Computed properties of TiSnS2Se2 (C2/m)

The starting structure is that of SnS2 (P-3m1), with 1/2 of the Sn replaced by Ti and 1/2 of the S replaced by Se in one ordered arrangement.

How was it computed?
PBE+D3(BJ): plane-wave DFT (GPAW), gave the structure
r2SCAN: meta-GGA DFT (VASP), at the PBE+D3(BJ) geometry

Computing times, on virtual CPUs of a shared server
Method | k-points | One run
PBE+D3(BJ) (GPAW) | 10×6×10 | 4.4 min on 8 CPUs
r2SCAN (VASP) | 10×6×10 | not given
One run is the wall time to compute the 6-atom cell from scratch, at fixed geometry with those k-points, plus any analysis of its bands, orbitals and charges, which differs between methods.

The density of states is a broadened average over interpolated bands, and can be 20% or more from the value at the Fermi level itself. The formation energy's elemental references include the S8 molecule.

Where are the atoms?
The crystal is monoclinic (C2/m). Its primitive cell in JSON:
{"lattice_angstrom": [[0.0, 3.5809, 0.0], [-2.8808, 0.0, 5.7615], [6.5332, -1.7905, -0.2203]], "species": ["S", "S", "Ti", "Se", "Se", "Sn"], "fractional": [[0.1184, 0.7671, 0.2367], [0.8816, 0.2329, 0.7633], [0.5, 0.5, 0.0], [0.6394, 0.3177, 0.2789], [0.3606, 0.6823, 0.7211], [0.0, 0.0, 0.0]]}

What is known of its stability?
At 0 K, local-orbital LDA in the program CP2K finds it unstable, with imaginary vibration at the zone centre (down to 38i cm⁻¹).

What does the calculation predict?
Property | PBE+D3(BJ) | r2SCAN
Formation energy (eV/atom) | −0.789 | n/a
Volume per atom (Å³) | 22.09 | n/a
Density of states at E_F (states/eV per atom) | 0.28 | 0.22

It has no band gap in PBE+D3(BJ), and the states at the Fermi level are mainly Se p, S p and Ti d.